Relaxed structures: Ti2V2Si3Ge

In Ti2V2Si3Ge, every Ge atom was replaced by Pd or Hf. Each began in the structure of Ti2V2Si3Ge, and the atoms and the lattice relaxed within its symmetry.

Ti2V2Si3Ge (Pmmm), relaxed in PBEsol (GPAW):
{"group": "Pmmm", "cell": {"a": 3.432, "b": 4.294, "c": 7.492}, "sites": [["Ge", "1b", 0.5, 0, 0], ["Si", "1d", 0.5, 0, 0.5], ["Si", "1e", 0, 0.5, 0], ["Si", "1g", 0, 0.5, 0.5], ["Ti", "2q", 0, 0, 0.2555], ["V", "2t", 0.5, 0.5, 0.2509]]}

Ti2V2Si3Ge (Pmmm), relaxed in PBE (VASP):
{"group": "Pmmm", "cell": {"a": 3.47, "b": 4.364, "c": 7.52}, "sites": [["Ge", "1b", 0.5, 0, 0], ["Si", "1d", 0.5, 0, 0.5], ["Si", "1e", 0, 0.5, 0], ["Si", "1g", 0, 0.5, 0.5], ["Ti", "2q", 0, 0, 0.2569], ["V", "2t", 0.5, 0.5, 0.2507]]}

Ti2V2Si3Pd (Pmmm), relaxed in PBEsol (GPAW):
{"group": "Pmmm", "cell": {"a": 3.413, "b": 4.031, "c": 7.863}, "sites": [["Pd", "1b", 0.5, 0, 0], ["Si", "1d", 0.5, 0, 0.5], ["Si", "1e", 0, 0.5, 0], ["Si", "1g", 0, 0.5, 0.5], ["Ti", "2q", 0, 0, 0.26], ["V", "2t", 0.5, 0.5, 0.2654]]}

Ti2V2Si3Pd (Pmmm), relaxed in PBE (VASP):
{"group": "Pmmm", "cell": {"a": 3.451, "b": 4.085, "c": 7.895}, "sites": [["Pd", "1b", 0.5, 0, 0], ["Si", "1d", 0.5, 0, 0.5], ["Si", "1e", 0, 0.5, 0], ["Si", "1g", 0, 0.5, 0.5], ["Ti", "2q", 0, 0, 0.2609], ["V", "2t", 0.5, 0.5, 0.267]]}

Ti2V2Si3Hf (Pmmm), relaxed in PBEsol (GPAW):
{"group": "Pmmm", "cell": {"a": 3.5, "b": 4.166, "c": 7.98}, "sites": [["Hf", "1h", 0.5, 0.5, 0.5], ["Si", "1a", 0, 0, 0], ["Si", "1c", 0, 0, 0.5], ["Si", "1f", 0.5, 0.5, 0], ["Ti", "2s", 0.5, 0, 0.233], ["V", "2r", 0, 0.5, 0.2256]]}

Ti2V2Si3Hf (Pmmm), relaxed in PBE (VASP):
{"group": "Pmmm", "cell": {"a": 3.53, "b": 4.222, "c": 8.029}, "sites": [["Hf", "1h", 0.5, 0.5, 0.5], ["Si", "1a", 0, 0, 0], ["Si", "1c", 0, 0, 0.5], ["Si", "1f", 0.5, 0.5, 0], ["Ti", "2s", 0.5, 0, 0.2328], ["V", "2r", 0, 0.5, 0.224]]}

Ti2V2Si3Pd (Pmmm), held on the lattice of Ti2V2Si3Ge, relaxed in r2SCAN (VASP):
{"group": "Pmmm", "cell": {"a": 3.459, "b": 4.324, "c": 7.477}, "sites": [["Pd", "1b", 0.5, 0, 0], ["Si", "1d", 0.5, 0, 0.5], ["Si", "1e", 0, 0.5, 0], ["Si", "1g", 0, 0.5, 0.5], ["Ti", "2q", 0, 0, 0.2612], ["V", "2t", 0.5, 0.5, 0.2675]]}

Ti2V2Si3Pd (Pmmm), held on the lattice of Ti2V2Si3Ge, relaxed in PBEsol (GPAW):
{"group": "Pmmm", "cell": {"a": 3.432, "b": 4.294, "c": 7.491}, "sites": [["Pd", "1b", 0.5, 0, 0], ["Si", "1d", 0.5, 0, 0.5], ["Si", "1e", 0, 0.5, 0], ["Si", "1g", 0, 0.5, 0.5], ["Ti", "2q", 0, 0, 0.2606], ["V", "2t", 0.5, 0.5, 0.2667]]}

Ti2V2Si3Pd (Pmmm), held on the lattice of Ti2V2Si3Ge, relaxed in PBE (VASP):
{"group": "Pmmm", "cell": {"a": 3.47, "b": 4.363, "c": 7.519}, "sites": [["Pd", "1b", 0.5, 0, 0], ["Si", "1d", 0.5, 0, 0.5], ["Si", "1e", 0, 0.5, 0], ["Si", "1g", 0, 0.5, 0.5], ["Ti", "2q", 0, 0, 0.2615], ["V", "2t", 0.5, 0.5, 0.2669]]}
